Computed properties of FeNiSb (P-62m)

This crystal was modelled from FeNiAs (P-62m) by replacing As by Sb.

Method
We optimised the atoms and lattice with plane-wave PBEsol in VASP, keeping the symmetry. We then ran the hybrid HSE06 (VASP) on the result.

Computing times, on virtual CPUs of a shared Intel Xeon server
Method | k-points | One run
PBEsol (VASP) | 6×6×9 | not given
MS-PBEl (VASP) | 6×6×9 | not given
TPSS (VASP) | 6×6×9 | not given
HSE06 (VASP) | 6×6×10 | not given
PBEsol+DMFT (w2dynamics) | 12×8×8 | 13 min on 8 CPUs
One run is the wall time to compute the 9-atom cell from scratch, at fixed geometry with those k-points, plus any analysis of its bands, orbitals and charges, which differs between methods. HSE06 (VASP) takes its exact exchange from every second k-point along each axis. DMFT's k-points and times are for primitive cells, which can have fewer atoms, and one run covers its bands and all the iterations of its loop.

A machine-learned potential finds that this structure, once disturbed, distorts and gains at least 53 meV per atom. The anisotropy is the energy with the spins across an axis, as a mean over such directions, less that with them along it. Here that axis is the crystal's main axis of symmetry. It is the spin-orbit part alone, with no dipolar or shape energy, for a perfectly ordered crystal at 0 K, from the magnetic force theorem on a finer k-mesh than the one listed (in the first method, 12×12×17). In tests on 17 metals, PBEsol gave the measured sign for 16, but came within a factor of two for only 10. HSE06 tends to make a metal's bands too wide and its moments too large, so a GGA is often nearer to measurement. Bulk FeNiSb was computed with parallel spins. At its relaxed geometry under PBEsol, the lower of two antiparallel starts ends about 35 meV per magnetic atom lower, so the moment, gap and stability given are not the ground state's.

Structure
The crystal is hexagonal (P-62m). Its primitive cell in fractional coordinates:
a, b, c = 6.223, 6.223, 3.9 Å; α, β, γ = 90°, 90°, 120°
Fe 0 0.5708 0
Fe 0.5708 0 0
Fe 0.4292 0.4292 0
Ni 0 0.2414 0.5
Ni 0.2414 0 0.5
Ni 0.7586 0.7586 0.5
Sb 0 0 0
Sb 0.6667 0.3333 0.5
Sb 0.3333 0.6667 0.5

Stability
At 0 K, the machine-learned potential MACE-MPA-0 finds a vibration that is very soft or unstable. In PBEsol it is unstable against its elements.

Properties
Formation energy (eV/atom): PBEsol gives 0.095
Spin moment per atom (μB): PBEsol gives 0.69, HSE06 gives 1.00
Volume per atom (Å³): PBEsol gives 14.53
Magnetocrystalline anisotropy (positive for an easy axis), in meV/atom: PBEsol gives −0.156

It has no band gap in PBEsol, and the states at the Fermi level are mainly Fe d. It has none in HSE06 either. Dynamical mean-field theory (PBEsol+DMFT in w2dynamics; U = 6.6 eV and J = 0.82 eV on Fe d; U = 8.5 eV and J = 0.93 eV on Ni d; a static U of 2 eV on Sb p) describes the paramagnet at 600 K. Such results depend on U and J, and some true Mott insulators stay metals. The paramagnet is a metal whose quasiparticles are damped, so its mass enhancement is rough. It has a mass enhancement of 4.0 and unscreened d moments of up to 1.8 μB.